Relaxed structures: Mg2GeO4

In Mg2GeO4, one Ge atom in 8 was replaced by Pd, Pt or Au. All runs used one cell of 56 atoms, in which the atoms and the lattice relaxed.

Pd substituting for Ge in Mg2GeO4 (Fd-3m), 1 in 8, spin-polarized, relaxed in r2SCAN:
{"group": "P-43m", "cell": {"a": 8.293}, "sites": [["Ge", "3c", 0, 0.5, 0.5], ["Ge", "4e", 0.2494, 0.2494, 0.2494], ["Mg", "4e", 0.3753, 0.3753, 0.6247], ["Mg", "12i", 0.1272, 0.1272, 0.6206], ["O", "4e", 0.1381, 0.1381, 0.8619], ["O", "4e", 0.374, 0.374, 0.374], ["O", "12i", 0.1247, 0.1247, 0.3732], ["O", "12i", 0.1254, 0.3769, 0.6231], ["Pd", "1a", 0, 0, 0]]}

Pd substituting for Ge in Mg2GeO4 (Fd-3m), 1 in 8, spin-polarized, relaxed in PBEsol (doubtful):
{"group": "P-43m", "cell": {"a": 8.303}, "sites": [["Ge", "3c", 0, 0.5, 0.5], ["Ge", "4e", 0.2494, 0.2494, 0.2494], ["Mg", "4e", 0.3753, 0.3753, 0.6247], ["Mg", "12i", 0.1265, 0.1265, 0.6213], ["O", "4e", 0.1364, 0.1364, 0.8636], ["O", "4e", 0.3744, 0.3744, 0.3744], ["O", "12i", 0.1246, 0.1246, 0.374], ["O", "12i", 0.1256, 0.3763, 0.6237], ["Pd", "1a", 0, 0, 0]]}

Pd substituting for Ge in Mg2GeO4 (Fd-3m), 1 in 8, spin-polarized, relaxed in r2SCAN+D3(BJ):
{"group": "P-43m", "cell": {"a": 8.265}, "sites": [["Ge", "3c", 0, 0.5, 0.5], ["Ge", "4e", 0.2493, 0.2493, 0.2493], ["Mg", "4e", 0.3753, 0.3753, 0.6247], ["Mg", "12i", 0.1271, 0.1271, 0.6206], ["O", "4e", 0.1381, 0.1381, 0.8619], ["O", "4e", 0.3741, 0.3741, 0.3741], ["O", "12i", 0.1245, 0.1245, 0.3733], ["O", "12i", 0.1255, 0.3768, 0.6232], ["Pd", "1a", 0, 0, 0]]}

Pt substituting for Ge in Mg2GeO4 (Fd-3m), 1 in 8, spin-polarized, relaxed in r2SCAN:
{"group": "P-43m", "cell": {"a": 8.292}, "sites": [["Ge", "3c", 0, 0.5, 0.5], ["Ge", "4e", 0.2495, 0.2495, 0.2495], ["Mg", "4e", 0.3753, 0.3753, 0.6247], ["Mg", "12i", 0.127, 0.127, 0.6206], ["O", "4e", 0.1379, 0.1379, 0.8621], ["O", "4e", 0.3741, 0.3741, 0.3741], ["O", "12i", 0.1248, 0.1248, 0.3733], ["O", "12i", 0.1254, 0.3768, 0.6232], ["Pt", "1a", 0, 0, 0]]}

Pt substituting for Ge in Mg2GeO4 (Fd-3m), 1 in 8, spin-polarized, relaxed in PBEsol:
{"group": "P-43m", "cell": {"a": 8.308}, "sites": [["Ge", "3c", 0, 0.5, 0.5], ["Ge", "4e", 0.2494, 0.2494, 0.2494], ["Mg", "4e", 0.3753, 0.3753, 0.6247], ["Mg", "12i", 0.1268, 0.1268, 0.6208], ["O", "4e", 0.1373, 0.1373, 0.8627], ["O", "4e", 0.3744, 0.3744, 0.3744], ["O", "12i", 0.1245, 0.1245, 0.3737], ["O", "12i", 0.1256, 0.3764, 0.6236], ["Pt", "1a", 0, 0, 0]]}

Pt substituting for Ge in Mg2GeO4 (Fd-3m), 1 in 8, spin-polarized, relaxed in r2SCAN+D3(BJ):
{"group": "P-43m", "cell": {"a": 8.263}, "sites": [["Ge", "3c", 0, 0.5, 0.5], ["Ge", "4e", 0.2495, 0.2495, 0.2495], ["Mg", "4e", 0.3753, 0.3753, 0.6247], ["Mg", "12i", 0.1269, 0.1269, 0.6206], ["O", "4e", 0.138, 0.138, 0.862], ["O", "4e", 0.3742, 0.3742, 0.3742], ["O", "12i", 0.1246, 0.1246, 0.3734], ["O", "12i", 0.1255, 0.3767, 0.6233], ["Pt", "1a", 0, 0, 0]]}

Au substituting for Ge in Mg2GeO4 (Fd-3m), 1 in 8, spin-polarized, relaxed in r2SCAN:
{"group": "P-43m", "cell": {"a": 8.302}, "sites": [["Au", "1a", 0, 0, 0], ["Ge", "3c", 0, 0.5, 0.5], ["Ge", "4e", 0.2495, 0.2495, 0.2495], ["Mg", "4e", 0.3754, 0.3754, 0.6246], ["Mg", "12i", 0.1273, 0.1273, 0.6196], ["O", "4e", 0.1412, 0.1412, 0.8588], ["O", "4e", 0.374, 0.374, 0.374], ["O", "12i", 0.1247, 0.1247, 0.373], ["O", "12i", 0.1255, 0.3772, 0.6228]]}

Au substituting for Ge in Mg2GeO4 (Fd-3m), 1 in 8, spin-polarized, relaxed in PBEsol:
{"group": "P-43m", "cell": {"a": 8.319}, "sites": [["Au", "1a", 0, 0, 0], ["Ge", "3c", 0, 0.5, 0.5], ["Ge", "4e", 0.2493, 0.2493, 0.2493], ["Mg", "4e", 0.3754, 0.3754, 0.6246], ["Mg", "12i", 0.1272, 0.1272, 0.6199], ["O", "4e", 0.1407, 0.1407, 0.8593], ["O", "4e", 0.3743, 0.3743, 0.3743], ["O", "12i", 0.1244, 0.1244, 0.3734], ["O", "12i", 0.1258, 0.3768, 0.6232]]}

Au substituting for Ge in Mg2GeO4 (Fd-3m), 1 in 8, spin-polarized, relaxed in r2SCAN+D3(BJ):
{"group": "P-43m", "cell": {"a": 8.273}, "sites": [["Au", "1a", 0, 0, 0], ["Ge", "3c", 0, 0.5, 0.5], ["Ge", "4e", 0.2494, 0.2494, 0.2494], ["Mg", "4e", 0.3754, 0.3754, 0.6246], ["Mg", "12i", 0.1273, 0.1273, 0.6196], ["O", "4e", 0.1412, 0.1412, 0.8588], ["O", "4e", 0.3741, 0.3741, 0.3741], ["O", "12i", 0.1245, 0.1245, 0.3731], ["O", "12i", 0.1257, 0.377, 0.623]]}

Au substituting for Ge in Mg2GeO4 (Fd-3m), 1 in 8, spin-polarized, relaxed in HSE06:
{"group": "P-43m", "cell": {"a": 8.301}, "sites": [["Au", "1a", 0, 0, 0], ["Ge", "3c", 0, 0.5, 0.5], ["Ge", "4e", 0.2496, 0.2496, 0.2496], ["Mg", "4e", 0.3754, 0.3754, 0.6246], ["Mg", "12i", 0.1273, 0.1273, 0.6196], ["O", "4e", 0.1404, 0.1404, 0.8596], ["O", "4e", 0.3739, 0.3739, 0.3739], ["O", "12i", 0.125, 0.125, 0.3729], ["O", "12i", 0.1253, 0.3773, 0.6227]]}
